Relaxed structures: Hf2V2GeSi

In Hf2V2GeSi, every Hf atom was replaced by Mn, Zr or Nb. Each began in the structure of Hf2V2GeSi, and the atoms and the lattice relaxed within its symmetry.

Nb2V2GeSi (P4mm), held on the lattice of Hf2V2GeSi, relaxed in PBEsol:
{"group": "P4mm", "cell": {"a": 3.64, "c": 7.156}, "sites": [["Ge", "1b", 0.5, 0.5, 0.2581], ["Nb", "1a", 0, 0, 0.3638], ["Nb", "1b", 0.5, 0.5, 0.645], ["Si", "1a", 0, 0, 0.743], ["V", "2c", 0, 0.5, 0.995]]}
